Relaxed structures: Ta7Mo

In Ta7Mo, every Ta atom was replaced by Ti, V, Zr or Hf. Each began in the structure of Ta7Mo, and the atoms and the lattice relaxed within its symmetry.

V7Mo (P4/mmm), relaxed in PBEsol (VASP):
{"group": "P4/mmm", "cell": {"a": 4.216, "c": 5.953}, "sites": [["Mo", "1d", 0.5, 0.5, 0.5], ["V", "1a", 0, 0, 0], ["V", "1b", 0, 0, 0.5], ["V", "1c", 0.5, 0.5, 0], ["V", "4i", 0, 0.5, 0.2477]]}

Hf7Mo (P4/mmm), unstable to distortion according to a learned potential, relaxed in PBEsol (VASP):
{"group": "P4/mmm", "cell": {"a": 4.814, "c": 7.015}, "sites": [["Hf", "1a", 0, 0, 0], ["Hf", "1b", 0, 0, 0.5], ["Hf", "1c", 0.5, 0.5, 0], ["Hf", "4i", 0, 0.5, 0.2728], ["Mo", "1d", 0.5, 0.5, 0.5]]}

Hf7Mo (P4/mmm), held on the lattice of Ta7Mo, relaxed in r2SCAN (VASP):
{"group": "P4/mmm", "cell": {"a": 4.642, "c": 6.585}, "sites": [["Hf", "1a", 0, 0, 0], ["Hf", "1b", 0, 0, 0.5], ["Hf", "1c", 0.5, 0.5, 0], ["Hf", "4i", 0, 0.5, 0.2675], ["Mo", "1d", 0.5, 0.5, 0.5]]}

Hf7Mo (P4/mmm), held on the lattice of Ta7Mo, relaxed in PBEsol (VASP):
{"group": "P4/mmm", "cell": {"a": 4.607, "c": 6.531}, "sites": [["Hf", "1a", 0, 0, 0], ["Hf", "1b", 0, 0, 0.5], ["Hf", "1c", 0.5, 0.5, 0], ["Hf", "4i", 0, 0.5, 0.2656], ["Mo", "1d", 0.5, 0.5, 0.5]]}
